Relaxed structures: TeO2

In TeO2, a fraction x of the Te atoms was replaced by Se. Every composition used one cell of 12 atoms with 4 of these sites, and the atoms and the lattice relaxed.

TeO2 (P41212), relaxed in MS-B86bl (VASP):
{"group": "P4_12_12", "cell": {"a": 4.993, "c": 7.76}, "sites": [["O", "8b", 0.1451, 0.2633, 0.1856], ["Te", "4a", 0.0392, 0.0392, 0]]}

Te3SeO8 (C2), relaxed in PBEsol (our DFT code):
{"group": "C2", "cell": {"a": 6.765, "b": 6.934, "c": 7.367, "beta": 90.43}, "sites": [["O", "4c", 0.0433, 0.1904, 0.8167], ["O", "4c", 0.0633, 0.799, 0.6934], ["O", "4c", 0.1962, 0.5499, 0.953], ["O", "4c", 0.1984, 0.4385, 0.5649], ["Se", "2a", 0, 0.0469, 0], ["Te", "2b", 0, 0.9733, 0.5], ["Te", "4c", 0.0205, 0.5121, 0.7541]]}

Te3SeO8 (C2), relaxed in MS-B86bl (VASP):
{"group": "C2", "cell": {"a": 7.005, "b": 7.193, "c": 7.646, "beta": 90.22}, "sites": [["O", "4c", 0.0466, 0.1985, 0.8229], ["O", "4c", 0.0683, 0.7899, 0.6851], ["O", "4c", 0.2016, 0.5554, 0.9476], ["O", "4c", 0.2076, 0.4354, 0.5735], ["Se", "2a", 0, 0.0631, 0], ["Te", "2b", 0, 0.9545, 0.5], ["Te", "4c", 0.0395, 0.512, 0.755]]}

TeSeO4 (C2221), unstable to distortion according to a learned potential, relaxed in PBEsol (our DFT code):
{"group": "C222_1", "cell": {"a": 6.663, "b": 6.996, "c": 7.286}, "sites": [["O", "8c", 0.052, 0.1974, 0.5654], ["O", "8c", 0.1981, 0.4426, 0.3043], ["Se", "4b", 0, 0.0544, 0.75], ["Te", "4a", 0.0189, 0.5, 0.5]]}

TeSeO4 (C2221), unstable to distortion according to a learned potential, relaxed in MS-B86bl (VASP):
{"group": "C222_1", "cell": {"a": 6.905, "b": 7.282, "c": 7.572}, "sites": [["O", "8c", 0.0561, 0.2067, 0.5728], ["O", "8c", 0.2045, 0.4381, 0.311], ["Se", "4b", 0, 0.0712, 0.75], ["Te", "4a", 0.0385, 0.5, 0.5]]}

TeSe3O8 (C2), relaxed in PBEsol (our DFT code):
{"group": "C2", "cell": {"a": 7.023, "b": 6.857, "c": 7.063, "beta": 91.87}, "sites": [["O", "4c", 0.0353, 0.6824, 0.8094], ["O", "4c", 0.073, 0.2937, 0.696], ["O", "4c", 0.1969, 0.0433, 0.9487], ["O", "4c", 0.2043, 0.946, 0.5713], ["Se", "2a", 0, 0.5413, 0], ["Se", "4c", 0.0601, 0.0248, 0.7494], ["Te", "2b", 0, 0.4786, 0.5]]}

TeSe3O8 (C2), relaxed in MS-B86bl (VASP):
{"group": "C2", "cell": {"a": 7.382, "b": 7.155, "c": 7.326, "beta": 91.34}, "sites": [["O", "4c", 0.0393, 0.6852, 0.8157], ["O", "4c", 0.0747, 0.2878, 0.6883], ["O", "4c", 0.2009, 0.049, 0.9399], ["O", "4c", 0.216, 0.9468, 0.5773], ["Se", "2a", 0, 0.5542, 0], ["Se", "4c", 0.0767, 0.0246, 0.7474], ["Te", "2b", 0, 0.4589, 0.5]]}

SeO2 (P41212), unstable to distortion according to a learned potential, relaxed in r2SCAN (our DFT code):
{"group": "P4_12_12", "cell": {"a": 4.972, "c": 7.149}, "sites": [["O", "8b", 0.1454, 0.2527, 0.1831], ["Se", "4a", 0.0624, 0.0624, 0]]}

SeO2 (P41212), unstable to distortion according to a learned potential, relaxed in PBEsol (our DFT code):
{"group": "P4_12_12", "cell": {"a": 4.953, "c": 6.986}, "sites": [["O", "8b", 0.1501, 0.2494, 0.1903], ["Se", "4a", 0.0601, 0.0601, 0]]}

SeO2 (P41212), unstable to distortion according to a learned potential, relaxed in MS-B86bl (VASP):
{"group": "P4_12_12", "cell": {"a": 5.226, "c": 7.385}, "sites": [["O", "8b", 0.1522, 0.2625, 0.179], ["Se", "4a", 0.0785, 0.0785, 0]]}
